Relaxed structures: Sc2PdCu2

The outermost plane of Cu on both faces of a (110) film of Sc2PdCu2 was replaced by Ni, Ag or Au. The film has 25 atoms in its cell. They relaxed, at the in-plane lattice that an earlier step gave it.

A (110) film of Sc2PdCu2, about 12 Å thick (on the ordered crystal's own axes), relaxed in PBEsol:
25
Lattice="7.6664 0.0147 0 -1.4104 4.4166 0 0 0 22.2948" pbc="T T F"
Sc 1.538 0.491 6.426
Sc 4.718 3.94 6.426
Cu 4.054 1.295 6.661
Pd -0.705 2.208 6.686
Cu 2.202 3.137 6.661
Pd 0 0 8.735
Cu 2.864 0.915 8.831
Sc 5.444 1.739 8.837
Sc 0.812 2.693 8.837
Cu 3.392 3.517 8.831
Sc 1.5 0.479 11.147
Cu 4.03 1.287 11.147
Pd -0.705 2.208 11.147
Cu 2.226 3.144 11.147
Sc 4.756 3.952 11.147
Cu 2.864 0.915 13.464
Sc 5.444 1.739 13.458
Sc 0.812 2.693 13.458
Cu 3.392 3.517 13.464
Pd 0 0 13.56
Cu 4.054 1.295 15.634
Pd -0.705 2.208 15.608
Cu 2.202 3.137 15.634
Sc 1.538 0.491 15.869
Sc 4.718 3.94 15.869

A (110) film of Sc2PdCu2, about 12 Å thick (on the ordered crystal's own axes), relaxed in r2SCAN:
25
Lattice="7.6664 0.0147 0 -1.4104 4.4166 0 0 0 22.2948" pbc="T T F"
Sc 1.545 0.493 6.349
Sc 4.711 3.938 6.349
Cu 4.053 1.294 6.616
Pd -0.705 2.208 6.619
Cu 2.203 3.137 6.616
Pd 0 0 8.702
Cu 2.863 0.914 8.797
Sc 5.445 1.739 8.805
Sc 0.811 2.692 8.805
Cu 3.393 3.517 8.797
Sc 1.504 0.48 11.147
Cu 4.034 1.288 11.147
Pd -0.705 2.208 11.147
Cu 2.222 3.143 11.147
Sc 4.752 3.951 11.147
Cu 2.863 0.914 13.498
Sc 5.445 1.739 13.489
Sc 0.811 2.692 13.489
Cu 3.393 3.517 13.498
Pd 0 0 13.593
Cu 4.053 1.294 15.678
Pd -0.705 2.208 15.675
Cu 2.203 3.137 15.678
Sc 1.545 0.493 15.946
Sc 4.711 3.938 15.946

A (110) film of Sc2PdCu2, about 12 Å thick (on the ordered crystal's own axes), with Ni for the outermost Cu, relaxed in PBEsol:
25
Lattice="7.6664 0.0147 0 -1.4104 4.4166 0 0 0 22.444" pbc="T T F"
Sc 1.656 0.529 6.508
Sc 4.6 3.903 6.508
Pd -0.705 2.208 6.736
Ni 4.071 1.3 6.916
Ni 2.185 3.131 6.916
Pd 0 0 8.819
Cu 2.848 0.91 8.948
Sc 5.438 1.737 8.88
Sc 0.818 2.695 8.88
Cu 3.408 3.522 8.948
Sc 1.485 0.474 11.222
Cu 4.039 1.29 11.222
Pd -0.705 2.208 11.222
Cu 2.217 3.141 11.222
Sc 4.771 3.957 11.222
Cu 2.848 0.91 13.496
Cu 3.408 3.522 13.496
Pd 0 0 13.625
Sc 5.438 1.737 13.564
Sc 0.818 2.695 13.564
Ni 4.071 1.3 15.528
Ni 2.185 3.131 15.528
Pd -0.705 2.208 15.708
Sc 1.656 0.529 15.936
Sc 4.6 3.903 15.936

A (110) film of Sc2PdCu2, about 12 Å thick (on the ordered crystal's own axes), with Ni for the outermost Cu, relaxed in r2SCAN:
25
Lattice="7.6664 0.0147 0 -1.4104 4.4166 0 0 0 22.444" pbc="T T F"
Sc 1.665 0.532 6.444
Sc 4.591 3.9 6.444
Pd -0.705 2.208 6.668
Ni 4.068 1.299 6.876
Ni 2.188 3.132 6.876
Pd 0 0 8.798
Sc 5.436 1.736 8.848
Sc 0.82 2.695 8.848
Cu 2.848 0.91 8.917
Cu 3.408 3.522 8.917
Sc 1.492 0.476 11.222
Cu 4.042 1.291 11.222
Pd -0.705 2.208 11.222
Cu 2.213 3.14 11.222
Sc 4.764 3.955 11.222
Cu 2.848 0.91 13.528
Cu 3.408 3.522 13.528
Pd 0 0 13.646
Sc 5.436 1.736 13.596
Sc 0.82 2.695 13.596
Ni 4.068 1.299 15.568
Ni 2.188 3.132 15.568
Pd -0.705 2.208 15.776
Sc 1.665 0.532 16
Sc 4.591 3.9 16

A (110) film of Sc2PdCu2, about 12 Å thick (on the ordered crystal's own axes), with Ag for the outermost Cu, relaxed in PBEsol:
25
Lattice="7.6664 0.0147 0 -1.4104 4.4166 0 0 0 22.444" pbc="T T F"
Sc 1.444 0.461 6.465
Ag 4.143 1.323 6.524
Ag 2.113 3.108 6.524
Sc 4.812 3.97 6.465
Pd -0.705 2.208 6.741
Pd 0 0 8.813
Cu 2.863 0.914 8.903
Sc 5.45 1.741 8.922
Sc 0.806 2.691 8.922
Cu 3.393 3.517 8.903
Sc 1.506 0.481 11.222
Cu 4.031 1.287 11.222
Pd -0.705 2.208 11.222
Cu 2.225 3.144 11.222
Sc 4.75 3.95 11.222
Cu 2.863 0.914 13.541
Sc 5.45 1.741 13.522
Sc 0.806 2.691 13.522
Cu 3.393 3.517 13.541
Pd 0 0 13.631
Pd -0.705 2.208 15.703
Ag 4.143 1.323 15.92
Ag 2.113 3.108 15.92
Sc 1.444 0.461 15.98
Sc 4.812 3.97 15.98

A (110) film of Sc2PdCu2, about 12 Å thick (on the ordered crystal's own axes), with Ag for the outermost Cu, relaxed in r2SCAN:
25
Lattice="7.6664 0.0147 0 -1.4104 4.4166 0 0 0 22.444" pbc="T T F"
Sc 1.443 0.461 6.395
Sc 4.813 3.971 6.395
Ag 4.144 1.323 6.458
Ag 2.112 3.108 6.458
Pd -0.705 2.208 6.675
Pd 0 0 8.776
Cu 2.865 0.915 8.878
Sc 5.45 1.74 8.891
Sc 0.806 2.691 8.891
Cu 3.39 3.516 8.878
Sc 1.509 0.482 11.222
Cu 4.038 1.29 11.222
Pd -0.705 2.208 11.222
Cu 2.218 3.142 11.222
Sc 4.747 3.949 11.222
Cu 2.865 0.915 13.566
Sc 5.45 1.74 13.553
Sc 0.806 2.691 13.553
Cu 3.39 3.516 13.566
Pd 0 0 13.668
Pd -0.705 2.208 15.769
Sc 1.443 0.461 16.049
Ag 4.144 1.323 15.986
Ag 2.112 3.108 15.986
Sc 4.813 3.971 16.049

A (110) film of Sc2PdCu2, about 12 Å thick (on the ordered crystal's own axes), with Au for the outermost Cu, relaxed in PBEsol:
25
Lattice="7.6664 0.0147 0 -1.4104 4.4166 0 0 0 22.444" pbc="T T F"
Sc 1.493 0.477 6.433
Sc 4.763 3.955 6.433
Au 4.186 1.337 6.564
Au 2.07 3.095 6.564
Pd -0.705 2.208 6.72
Pd 0 0 8.786
Cu 2.865 0.915 8.937
Sc 5.456 1.742 8.912
Sc 0.8 2.689 8.912
Cu 3.391 3.516 8.937
Sc 1.5 0.479 11.222
Cu 4.04 1.29 11.222
Pd -0.705 2.208 11.222
Cu 2.216 3.141 11.222
Sc 4.755 3.952 11.222
Cu 2.865 0.915 13.507
Sc 5.456 1.742 13.532
Sc 0.8 2.689 13.532
Cu 3.391 3.516 13.507
Pd 0 0 13.658
Pd -0.705 2.208 15.725
Au 4.186 1.337 15.88
Au 2.07 3.095 15.88
Sc 1.493 0.477 16.011
Sc 4.763 3.955 16.011

A (110) film of Sc2PdCu2, about 12 Å thick (on the ordered crystal's own axes), with Au for the outermost Cu, relaxed in r2SCAN:
25
Lattice="7.6664 0.0147 0 -1.4104 4.4166 0 0 0 22.444" pbc="T T F"
Sc 1.493 0.477 6.362
Sc 4.763 3.954 6.362
Au 4.189 1.338 6.502
Au 2.067 3.094 6.502
Pd -0.705 2.208 6.649
Pd 0 0 8.749
Cu 2.868 0.916 8.921
Sc 5.455 1.742 8.878
Sc 0.801 2.689 8.878
Cu 3.387 3.515 8.921
Sc 1.504 0.48 11.222
Cu 4.049 1.293 11.222
Pd -0.705 2.208 11.222
Cu 2.207 3.138 11.222
Sc 4.752 3.951 11.222
Cu 2.868 0.916 13.524
Cu 3.387 3.515 13.524
Sc 5.455 1.742 13.566
Sc 0.801 2.689 13.566
Pd 0 0 13.695
Pd -0.705 2.208 15.795
Au 4.189 1.338 15.942
Au 2.067 3.094 15.942
Sc 1.493 0.477 16.082
Sc 4.763 3.954 16.082
